Crystal record: Pb2WO5 (Pnma)

This crystal was derived from Sr2WO5 (Pnma) by replacing Sr by Pb.

How was it computed?
We optimised the atoms and lattice with plane-wave PBE in VASP, keeping the symmetry. We then ran the hybrid HSE06@PBE (GPAW) on the result. For comparison we relaxed it with the machine-learned potential PET-OMat-S.

Computing times, on virtual CPUs of a shared server
Method | k-points | One run
PBE (VASP) | 3×4×2 | not given
revTPSS (VASP) | 3×4×2 | not given
HSE06@PBE (GPAW) | 2×2×1 | 4 min on 16 CPUs
PET-OMat-S | n/a | under 1 s on 1 CPU
One run is the wall time to compute the 32-atom cell from scratch, at fixed geometry with those k-points, plus any analysis of its bands, orbitals and charges, which differs between methods.

A machine-learned potential finds that this structure, once disturbed, distorts and gains at least 16 meV per atom. Spin-orbit coupling is left out of the properties listed below, though the crystal holds Pb and W.

Where are the atoms?
Orthorhombic, Pnma (No. 62), with a = 7.442 Å, b = 5.584 Å, c = 11.526 Å
O 8d (0.159, 0.009, 0.5973), 4a (0, 0, 0), 4c (0.230, 1/4, 0.3955), 4c (0.051, 3/4, 0.2000)
Pb 4c (0.464, 1/4, 0.2521), 4c (0.143, 3/4, 0.4191)
W 4c (0.168, 3/4, 0.0586)

W has 6 O at 1.85 to 2.03 Å.

What is known of its stability?
At 0 K, PET-OMat-S finds it unstable, with imaginary vibration at the zone centre (down to 96i cm⁻¹).

What does the calculation predict?
Property | Method and value
Band gap (eV) | PBE gives 1.71, HSE06@PBE gives 3.04
Formation energy (eV/atom) | PBE gives −1.685
Volume per atom (Å³) | PBE gives 14.97, PET-OMat-S gives 15.16
Harmonic-mean electron mass (m_e) | PBE gives 0.797
Harmonic-mean hole mass (m_e) | PBE gives 2.34

In PBE the gap is indirect; the valence edge is mainly O p; the conduction edge is mainly W d.

What has been measured?
A sample of this composition has been made, with a cell that fits C2/m (Jantz et al., 2017).